Tetragonal Pt2ZnGa2 from first principles

The starting structure is a calculated one from the Alexandria database (agm003029900).

Method
Our DFT code relaxed the cell in r2SCAN, with our DFT code's soft PAW datasets, plane waves to 500 eV, Gaussian smearing of 0.1 eV. A copy was also relaxed with PBEsol (our DFT code) and the machine-learned potential PET-OMat-S.

Computing times, on virtual CPUs of a shared AMD EPYC server
Method | k-points | One run
r2SCAN (our DFT code) | 5×5×10 | 57 s on 1 CPU
r2SCAN (VASP) | 5×5×10 | not given
PBEsol (our DFT code) | 5×5×10 | 50 s on 1 CPU
r2SCAN+SOC (our DFT code) | 5×5×10 | 74 s on 2 CPUs
HSE06 (our DFT code) | 5×5×10 | 56 s on 8 CPUs
HISS (our DFT code) | 5×5×10 | 62 s on 8 CPUs
PET-OMat-S | n/a | under 1 s on 1 CPU
One run is the wall time to compute the 10-atom cell from scratch, at fixed geometry with those k-points, plus any analysis of its bands, orbitals and charges, which differs between methods.

The density of states is a broadened average over interpolated bands, and can be 20% or more from the value at the Fermi level itself.

Properties
Property | r2SCAN | PBEsol | PET-OMat-S
Formation energy (eV/atom) | −0.519 | −0.493 | −0.481
Volume per atom (Å³) | 15.62 | 15.42 | 16.18
Bulk modulus (GPa) | n/a | 161 | 133
Density of states at E_F (states/eV per atom) | 0.18 | 0.19 | n/a
Shear modulus (GPa) | n/a | 44 | 35
Debye temperature from elasticity (K) | n/a | 251 | 224
Highest phonon at Γ (cm⁻¹) | n/a | 239 | 220

It has no band gap in r2SCAN. It has none in HSE06 or HISS either.

Stability
At 0 K, PBEsol finds no imaginary vibration at the zone centre, though PET-OMat-S finds a vibration that is very soft or unstable.

Structure
The crystal is tetragonal (P4/mbm). Its primitive cell in JSON:
{"lattice_angstrom": [[6.959, 0.0, 0.0], [0.0, 6.959, 0.0], [0.0, 0.0, 3.2245]], "species": ["Zn", "Zn", "Ga", "Ga", "Ga", "Ga", "Pt", "Pt", "Pt", "Pt"], "fractional": [[0.0, 0.0, 0.0], [0.5, 0.5, 0.0], [0.3539, 0.8539, 0.5], [0.6461, 0.1461, 0.5], [0.1461, 0.3539, 0.5], [0.8539, 0.6461, 0.5], [0.1539, 0.6539, 0.0], [0.8461, 0.3461, 0.0], [0.3461, 0.1539, 0.0], [0.6539, 0.8461, 0.0]]}